Relaxed structures: LiZnP

In LiZnP, every Li atom was replaced by Ag or Hg. Each began in the structure of LiZnP, and the atoms and the lattice relaxed within its symmetry.

LiZnP (F-43m), relaxed in r2SCAN (VASP):
{"group": "F-43m", "cell": {"a": 5.703}, "sites": [["Li", "4d", 0.25, 0.25, 0.75], ["P", "4a", 0, 0, 0], ["Zn", "4c", 0.25, 0.25, 0.25]]}

LiZnP (F-43m), relaxed in AM05 (Quantum ESPRESSO):
{"group": "F-43m", "cell": {"a": 5.673}, "sites": [["Li", "4d", 0.25, 0.25, 0.75], ["P", "4a", 0, 0, 0], ["Zn", "4c", 0.25, 0.25, 0.25]]}

AgZnP (F-43m), unstable to distortion according to a learned potential, relaxed in PBEsol (VASP):
{"group": "F-43m", "cell": {"a": 5.905}, "sites": [["Ag", "4d", 0.25, 0.25, 0.75], ["P", "4a", 0, 0, 0], ["Zn", "4c", 0.25, 0.25, 0.25]]}

AgZnP (F-43m), unstable to distortion according to a learned potential, relaxed in AM05 (Quantum ESPRESSO):
{"group": "F-43m", "cell": {"a": 5.893}, "sites": [["Ag", "4d", 0.25, 0.25, 0.75], ["P", "4a", 0, 0, 0], ["Zn", "4c", 0.25, 0.25, 0.25]]}

HgZnP (F-43m), unstable to distortion according to a learned potential, relaxed in PBEsol (VASP):
{"group": "F-43m", "cell": {"a": 6.213}, "sites": [["Hg", "4d", 0.25, 0.25, 0.75], ["P", "4a", 0, 0, 0], ["Zn", "4c", 0.25, 0.25, 0.25]]}

HgZnP (F-43m), unstable to distortion according to a learned potential, relaxed in AM05 (Quantum ESPRESSO):
{"group": "F-43m", "cell": {"a": 6.213}, "sites": [["Hg", "4d", 0.25, 0.25, 0.75], ["P", "4a", 0, 0, 0], ["Zn", "4c", 0.25, 0.25, 0.25]]}
